Relaxed structures: Nb3Pd2

In Nb3Pd2, every Pd atom was replaced by Ni or Pt. Each began in the structure of Nb3Pd2, and the atoms and the lattice relaxed within its symmetry.

Nb3Pd2 (I4/mmm), relaxed in r2SCAN+rVV10 (our DFT code):
{"group": "I4/mmm", "cell": {"a": 2.786, "c": 21.084}, "sites": [["Nb", "2a", 0, 0, 0], ["Nb", "4e", 0, 0, 0.1952], ["Pd", "4e", 0, 0, 0.4035]]}

Nb3Pd2 (I4/mmm), relaxed in r2SCAN-L (VASP):
{"group": "I4/mmm", "cell": {"a": 2.806, "c": 21.238}, "sites": [["Nb", "2a", 0, 0, 0], ["Nb", "4e", 0, 0, 0.1957], ["Pd", "4e", 0, 0, 0.4033]]}

Nb3Ni2 (I4/mmm), relaxed in r2SCAN (our DFT code):
{"group": "I4/mmm", "cell": {"a": 2.737, "c": 19.848}, "sites": [["Nb", "2a", 0, 0, 0], ["Nb", "4e", 0, 0, 0.1897], ["Ni", "4e", 0, 0, 0.4054]]}

Nb3Ni2 (I4/mmm), relaxed in PBEsol (our DFT code):
{"group": "I4/mmm", "cell": {"a": 2.721, "c": 19.679}, "sites": [["Nb", "2a", 0, 0, 0], ["Nb", "4e", 0, 0, 0.1898], ["Ni", "4e", 0, 0, 0.4053]]}

Nb3Ni2 (I4/mmm), relaxed in r2SCAN+rVV10 (our DFT code):
{"group": "I4/mmm", "cell": {"a": 2.729, "c": 19.794}, "sites": [["Nb", "2a", 0, 0, 0], ["Nb", "4e", 0, 0, 0.1897], ["Ni", "4e", 0, 0, 0.4054]]}

Nb3Ni2 (I4/mmm), relaxed in r2SCAN-L (VASP):
{"group": "I4/mmm", "cell": {"a": 2.751, "c": 19.866}, "sites": [["Nb", "2a", 0, 0, 0], ["Nb", "4e", 0, 0, 0.19], ["Ni", "4e", 0, 0, 0.4053]]}

Nb3Ni2 (I4/mmm), relaxed in HSE06 (our DFT code):
{"group": "I4/mmm", "cell": {"a": 2.724, "c": 19.814}, "sites": [["Nb", "2a", 0, 0, 0], ["Nb", "4e", 0, 0, 0.1904], ["Ni", "4e", 0, 0, 0.4056]]}

Nb3Pt2 (I4/mmm), relaxed in r2SCAN (our DFT code):
{"group": "I4/mmm", "cell": {"a": 2.804, "c": 21.117}, "sites": [["Nb", "2a", 0, 0, 0], ["Nb", "4e", 0, 0, 0.1948], ["Pt", "4e", 0, 0, 0.4039]]}

Nb3Pt2 (I4/mmm), relaxed in PBEsol (our DFT code):
{"group": "I4/mmm", "cell": {"a": 2.785, "c": 20.967}, "sites": [["Nb", "2a", 0, 0, 0], ["Nb", "4e", 0, 0, 0.1949], ["Pt", "4e", 0, 0, 0.4037]]}

Nb3Pt2 (I4/mmm), relaxed in r2SCAN+rVV10 (our DFT code):
{"group": "I4/mmm", "cell": {"a": 2.796, "c": 21.068}, "sites": [["Nb", "2a", 0, 0, 0], ["Nb", "4e", 0, 0, 0.1948], ["Pt", "4e", 0, 0, 0.4039]]}

Nb3Pt2 (I4/mmm), relaxed in r2SCAN-L (VASP):
{"group": "I4/mmm", "cell": {"a": 2.819, "c": 21.167}, "sites": [["Nb", "2a", 0, 0, 0], ["Nb", "4e", 0, 0, 0.1951], ["Pt", "4e", 0, 0, 0.4037]]}

Nb3Pt2 (I4/mmm), relaxed in HSE06 (our DFT code):
{"group": "I4/mmm", "cell": {"a": 2.789, "c": 21.12}, "sites": [["Nb", "2a", 0, 0, 0], ["Nb", "4e", 0, 0, 0.195], ["Pt", "4e", 0, 0, 0.4041]]}

Nb3Ni2 (I4/mmm), held on the lattice of Nb3Pd2, relaxed in r2SCAN (our DFT code):
{"group": "I4/mmm", "cell": {"a": 2.795, "c": 21.153}, "sites": [["Nb", "2a", 0, 0, 0], ["Nb", "4e", 0, 0, 0.1899], ["Ni", "4e", 0, 0, 0.4059]]}

Nb3Ni2 (I4/mmm), held on the lattice of Nb3Pd2, relaxed in PBEsol (our DFT code):
{"group": "I4/mmm", "cell": {"a": 2.776, "c": 20.95}, "sites": [["Nb", "2a", 0, 0, 0], ["Nb", "4e", 0, 0, 0.1899], ["Ni", "4e", 0, 0, 0.4057]]}

Nb3Ni2 (I4/mmm), held on the lattice of Nb3Pd2, relaxed in r2SCAN+rVV10 (our DFT code):
{"group": "I4/mmm", "cell": {"a": 2.786, "c": 21.084}, "sites": [["Nb", "2a", 0, 0, 0], ["Nb", "4e", 0, 0, 0.1898], ["Ni", "4e", 0, 0, 0.4059]]}

Nb3Ni2 (I4/mmm), held on the lattice of Nb3Pd2, relaxed in r2SCAN-L (VASP):
{"group": "I4/mmm", "cell": {"a": 2.806, "c": 21.239}, "sites": [["Nb", "2a", 0, 0, 0], ["Nb", "4e", 0, 0, 0.1905], ["Ni", "4e", 0, 0, 0.4057]]}

Nb3Ni2 (I4/mmm), held on the lattice of Nb3Pd2, relaxed in HSE06 (our DFT code):
{"group": "I4/mmm", "cell": {"a": 2.784, "c": 21.113}, "sites": [["Nb", "2a", 0, 0, 0], ["Nb", "4e", 0, 0, 0.1914], ["Ni", "4e", 0, 0, 0.4059]]}
